Relaxed structures: ZnS

The amount of Hg in ZnS was varied, by putting it in place of one Zn atom (site 2 of 4) in cells of 64 and 16 atoms. In each cell the atoms and the lattice relaxed.

Hg substituting for Zn (site 2 of 4) in ZnS (P63mc), 3.12% Hg, relaxed in HSE06 (our DFT code):
{"group": "P3m1", "cell": {"a": 7.693, "c": 25.143}, "sites": [["Hg", "1a", 0, 0, 0.8739], ["S", "1a", 0, 0, 0.1565], ["S", "1a", 0, 0, 0.5307], ["S", "1a", 0, 0, 0.7739], ["S", "1b", "1/3", "2/3", 0.406], ["S", "1b", "1/3", "2/3", 0.9063], ["S", "1c", "2/3", "1/3", 0.0345], ["S", "1c", "2/3", "1/3", 0.2816], ["S", "1c", "2/3", "1/3", 0.6555], ["S", "3d", 0.0003, 0.5002, 0.7811], ["S", "3d", 0.001, 0.5005, 0.1571], ["S", "3d", 0.1665, 0.333, 0.2816], ["S", "3d", 0.1669, 0.3339, 0.032], ["S", "3d", 0.1675, 0.3349, 0.6544], ["S", "3d", 0.3333, 0.1666, 0.406], ["S", "3d", 0.3514, 0.1757, 0.9092], ["S", "3d", 0.5002, 0.0004, 0.5302], ["Zn", "1a", 0, 0, 0.2502], ["Zn", "1a", 0, 0, 0.6244], ["Zn", "1b", "1/3", "2/3", 0.0003], ["Zn", "1b", "1/3", "2/3", 0.4995], ["Zn", "1c", "2/3", "1/3", 0.1274], ["Zn", "1c", "2/3", "1/3", 0.3751], ["Zn", "1c", "2/3", "1/3", 0.7495], ["Zn", "3d", 0.0005, 0.5002, 0.2507], ["Zn", "3d", 0.001, 0.5005, 0.8749], ["Zn", "3d", 0.1666, 0.3333, 0.3751], ["Zn", "3d", 0.1669, 0.3337, 0.1256], ["Zn", "3d", 0.1688, 0.3376, 0.7479], ["Zn", "3d", 0.3329, 0.1664, 0.4994], ["Zn", "3d", 0.3359, 0.1679, 0.0023], ["Zn", "3d", 0.5004, 0.0008, 0.6236]]}

Hg substituting for Zn (site 2 of 4) in ZnS (P63mc), 3.12% Hg, relaxed in PBEsol (our DFT code):
{"group": "P3m1", "cell": {"a": 7.595, "c": 24.836}, "sites": [["Hg", "1a", 0, 0, 0.8735], ["S", "1a", 0, 0, 0.1565], ["S", "1a", 0, 0, 0.5307], ["S", "1a", 0, 0, 0.7733], ["S", "1b", "1/3", "2/3", 0.406], ["S", "1b", "1/3", "2/3", 0.9064], ["S", "1c", "2/3", "1/3", 0.0347], ["S", "1c", "2/3", "1/3", 0.2816], ["S", "1c", "2/3", "1/3", 0.6555], ["S", "3d", 0.0003, 0.5001, 0.7811], ["S", "3d", 0.0011, 0.5006, 0.1572], ["S", "3d", 0.1665, 0.3329, 0.2817], ["S", "3d", 0.167, 0.334, 0.032], ["S", "3d", 0.1676, 0.3351, 0.6543], ["S", "3d", 0.3333, 0.1666, 0.406], ["S", "3d", 0.3527, 0.1763, 0.9095], ["S", "3d", 0.5002, 0.0004, 0.5301], ["Zn", "1a", 0, 0, 0.2502], ["Zn", "1a", 0, 0, 0.6244], ["Zn", "1b", "1/3", "2/3", 0.0003], ["Zn", "1b", "1/3", "2/3", 0.4995], ["Zn", "1c", "2/3", "1/3", 0.1276], ["Zn", "1c", "2/3", "1/3", 0.3751], ["Zn", "1c", "2/3", "1/3", 0.7495], ["Zn", "3d", 0.0005, 0.5003, 0.2507], ["Zn", "3d", 0.0013, 0.5007, 0.8749], ["Zn", "3d", 0.1666, 0.3333, 0.3751], ["Zn", "3d", 0.1669, 0.3337, 0.1256], ["Zn", "3d", 0.1691, 0.3383, 0.7478], ["Zn", "3d", 0.3328, 0.1664, 0.4993], ["Zn", "3d", 0.336, 0.168, 0.0025], ["Zn", "3d", 0.5005, 0.001, 0.6234]]}

Hg substituting for Zn (site 2 of 4) in ZnS (P63mc), 3.12% Hg, relaxed in r2SCAN (our DFT code):
{"group": "P3m1", "cell": {"a": 7.642, "c": 24.993}, "sites": [["Hg", "1a", 0, 0, 0.8733], ["S", "1a", 0, 0, 0.1565], ["S", "1a", 0, 0, 0.5306], ["S", "1a", 0, 0, 0.773], ["S", "1b", "1/3", "2/3", 0.406], ["S", "1b", "1/3", "2/3", 0.9064], ["S", "1c", "2/3", "1/3", 0.0348], ["S", "1c", "2/3", "1/3", 0.2817], ["S", "1c", "2/3", "1/3", 0.6555], ["S", "3d", 0.0003, 0.5002, 0.7812], ["S", "3d", 0.0011, 0.5005, 0.1572], ["S", "3d", 0.1665, 0.3329, 0.2817], ["S", "3d", 0.167, 0.3339, 0.0321], ["S", "3d", 0.1676, 0.3352, 0.6542], ["S", "3d", 0.3333, 0.1666, 0.406], ["S", "3d", 0.3528, 0.1764, 0.9095], ["S", "3d", 0.5002, 0.0004, 0.5301], ["Zn", "1a", 0, 0, 0.2502], ["Zn", "1a", 0, 0, 0.6243], ["Zn", "1b", "1/3", "2/3", 0.0003], ["Zn", "1b", "1/3", "2/3", 0.4995], ["Zn", "1c", "2/3", "1/3", 0.1276], ["Zn", "1c", "2/3", "1/3", 0.3751], ["Zn", "1c", "2/3", "1/3", 0.7495], ["Zn", "3d", 0.0005, 0.5003, 0.2507], ["Zn", "3d", 0.0011, 0.5005, 0.875], ["Zn", "3d", 0.1666, 0.3333, 0.3751], ["Zn", "3d", 0.1669, 0.3338, 0.1256], ["Zn", "3d", 0.1692, 0.3384, 0.7477], ["Zn", "3d", 0.3328, 0.1664, 0.4993], ["Zn", "3d", 0.336, 0.168, 0.0025], ["Zn", "3d", 0.5005, 0.001, 0.6234]]}

Hg substituting for Zn (site 2 of 4) in ZnS (P63mc), 3.12% Hg, relaxed in HISS (our DFT code):
{"group": "P3m1", "cell": {"a": 7.642, "c": 24.99}, "sites": [["Hg", "1a", 0, 0, 0.874], ["S", "1a", 0, 0, 0.1565], ["S", "1a", 0, 0, 0.5306], ["S", "1a", 0, 0, 0.774], ["S", "1b", "1/3", "2/3", 0.406], ["S", "1b", "1/3", "2/3", 0.9063], ["S", "1c", "2/3", "1/3", 0.0345], ["S", "1c", "2/3", "1/3", 0.2816], ["S", "1c", "2/3", "1/3", 0.6555], ["S", "3d", 0.0003, 0.5002, 0.7811], ["S", "3d", 0.001, 0.5005, 0.1571], ["S", "3d", 0.1665, 0.333, 0.2817], ["S", "3d", 0.1669, 0.3339, 0.032], ["S", "3d", 0.1675, 0.3349, 0.6544], ["S", "3d", 0.3333, 0.1666, 0.406], ["S", "3d", 0.3514, 0.1757, 0.9092], ["S", "3d", 0.5002, 0.0004, 0.5302], ["Zn", "1a", 0, 0, 0.2502], ["Zn", "1a", 0, 0, 0.6243], ["Zn", "1b", "1/3", "2/3", 0.0003], ["Zn", "1b", "1/3", "2/3", 0.4995], ["Zn", "1c", "2/3", "1/3", 0.1274], ["Zn", "1c", "2/3", "1/3", 0.3751], ["Zn", "1c", "2/3", "1/3", 0.7495], ["Zn", "3d", 0.0005, 0.5002, 0.2507], ["Zn", "3d", 0.001, 0.5005, 0.8749], ["Zn", "3d", 0.1666, 0.3333, 0.3751], ["Zn", "3d", 0.1669, 0.3337, 0.1256], ["Zn", "3d", 0.1687, 0.3375, 0.7479], ["Zn", "3d", 0.3329, 0.1665, 0.4994], ["Zn", "3d", 0.3359, 0.168, 0.0023], ["Zn", "3d", 0.5004, 0.0008, 0.6236]]}

Hg substituting for Zn (site 2 of 4) in ZnS (P63mc), 3.12% Hg, relaxed in LDA (CP2K):
{"group": "P3m1", "cell": {"a": 7.527, "c": 24.624}, "sites": [["Hg", "1a", 0, 0, 0.8735], ["S", "1a", 0, 0, 0.1566], ["S", "1a", 0, 0, 0.5306], ["S", "1a", 0, 0, 0.7731], ["S", "1b", "1/3", "2/3", 0.406], ["S", "1b", "1/3", "2/3", 0.9065], ["S", "1c", "2/3", "1/3", 0.0348], ["S", "1c", "2/3", "1/3", 0.2817], ["S", "1c", "2/3", "1/3", 0.6555], ["S", "3d", 0.0002, 0.5001, 0.7811], ["S", "3d", 0.0011, 0.5006, 0.1573], ["S", "3d", 0.1664, 0.3329, 0.2818], ["S", "3d", 0.167, 0.3339, 0.0321], ["S", "3d", 0.1676, 0.3351, 0.6542], ["S", "3d", 0.3333, 0.1666, 0.406], ["S", "3d", 0.3532, 0.1766, 0.9096], ["S", "3d", 0.5002, 0.0004, 0.5301], ["Zn", "1a", 0, 0, 0.2503], ["Zn", "1a", 0, 0, 0.6242], ["Zn", "1b", "1/3", "2/3", 0.0004], ["Zn", "1b", "1/3", "2/3", 0.4994], ["Zn", "1c", "2/3", "1/3", 0.1276], ["Zn", "1c", "2/3", "1/3", 0.3751], ["Zn", "1c", "2/3", "1/3", 0.7493], ["Zn", "3d", 0.0006, 0.5003, 0.2508], ["Zn", "3d", 0.0017, 0.5008, 0.8748], ["Zn", "3d", 0.1666, 0.3333, 0.3751], ["Zn", "3d", 0.1669, 0.3338, 0.1256], ["Zn", "3d", 0.1692, 0.3385, 0.7478], ["Zn", "3d", 0.3328, 0.1664, 0.4993], ["Zn", "3d", 0.3359, 0.168, 0.0025], ["Zn", "3d", 0.5005, 0.0009, 0.6233]]}

Hg substituting for Zn (site 2 of 4) in ZnS (P63mc), 12.5% Hg, relaxed in HSE06 (our DFT code):
16
Lattice="1.9359 -3.353 0 -3.8717 0 0 0 0 -25.4539" pbc="T T T"
S 0 0 -23.317
Hg -1.936 -1.118 -22.184
S -1.936 -1.118 -19.665
Zn 0 -2.235 -18.898
S 0 -2.235 -16.546
Zn -1.936 -1.118 -15.778
S -1.936 -1.118 -13.431
Zn 0 0 -12.663
S 0 0 -10.316
Zn 0 -2.235 -9.548
S 0 -2.235 -7.202
Zn -1.936 -1.118 -6.428
S -1.936 -1.118 -4.079
Zn 0 -2.235 -3.311
S 0 -2.235 -0.964
Zn 0 0 -0.201

Hg substituting for Zn (site 2 of 4) in ZnS (P63mc), 12.5% Hg, relaxed in PBEsol (our DFT code):
16
Lattice="1.9104 -3.3089 0 -3.8208 0 0 0 0 -25.1867" pbc="T T T"
S 0 0 -23.097
Hg -1.91 -1.103 -21.932
S -1.91 -1.103 -19.442
Zn 0 -2.206 -18.684
S 0 -2.206 -16.359
Zn -1.91 -1.103 -15.6
S -1.91 -1.103 -13.283
Zn 0 0 -12.524
S 0 0 -10.207
Zn 0 -2.206 -9.449
S 0 -2.206 -7.132
Zn -1.91 -1.103 -6.368
S -1.91 -1.103 -4.046
Zn 0 -2.206 -3.286
S 0 -2.206 -0.969
Zn 0 0 -0.215

Hg substituting for Zn (site 2 of 4) in ZnS (P63mc), 12.5% Hg, relaxed in r2SCAN (our DFT code):
16
Lattice="1.922 -3.3291 0 -3.8441 0 0 0 0 -25.3661" pbc="T T T"
S 0 0 -23.271
Hg -1.922 -1.11 -22.086
S -1.922 -1.11 -19.572
Zn 0 -2.219 -18.809
S 0 -2.219 -16.472
Zn -1.922 -1.11 -15.705
S -1.922 -1.11 -13.375
Zn 0 0 -12.61
S 0 0 -10.28
Zn 0 -2.219 -9.515
S 0 -2.219 -7.185
Zn -1.922 -1.11 -6.414
S -1.922 -1.11 -4.08
Zn 0 -2.219 -3.313
S 0 -2.219 -0.983
Zn 0 0 -0.222

Hg substituting for Zn (site 2 of 4) in ZnS (P63mc), 12.5% Hg, relaxed in HISS (our DFT code):
16
Lattice="1.9227 -3.3302 0 -3.8454 0 0 0 0 -25.3016" pbc="T T T"
S 0 0 -23.177
Hg -1.923 -1.11 -22.05
S -1.923 -1.11 -19.549
Zn 0 -2.22 -18.785
S 0 -2.22 -16.447
Zn -1.923 -1.11 -15.683
S -1.923 -1.11 -13.35
Zn 0 0 -12.587
S 0 0 -10.255
Zn 0 -2.22 -9.492
S 0 -2.22 -7.159
Zn -1.923 -1.11 -6.391
S -1.923 -1.11 -4.054
Zn 0 -2.22 -3.29
S 0 -2.22 -0.958
Zn 0 0 -0.2

Hg substituting for Zn (site 2 of 4) in ZnS (P63mc), 12.5% Hg, relaxed in LDA (CP2K):
16
Lattice="1.8926 -3.278 0 -3.7851 0 0 0 0 -24.985" pbc="T T T"
S 0 0 -22.921
Hg -1.893 -1.093 -21.753
S -1.893 -1.093 -19.28
Zn 0 -2.185 -18.528
S 0 -2.185 -16.224
Zn -1.893 -1.093 -15.468
S -1.893 -1.093 -13.173
Zn 0 0 -12.422
S 0 0 -10.125
Zn 0 -2.185 -9.374
S 0 -2.185 -7.077
Zn -1.893 -1.093 -6.319
S -1.893 -1.093 -4.018
Zn 0 -2.185 -3.262
S 0 -2.185 -0.967
Zn 0 0 -0.219
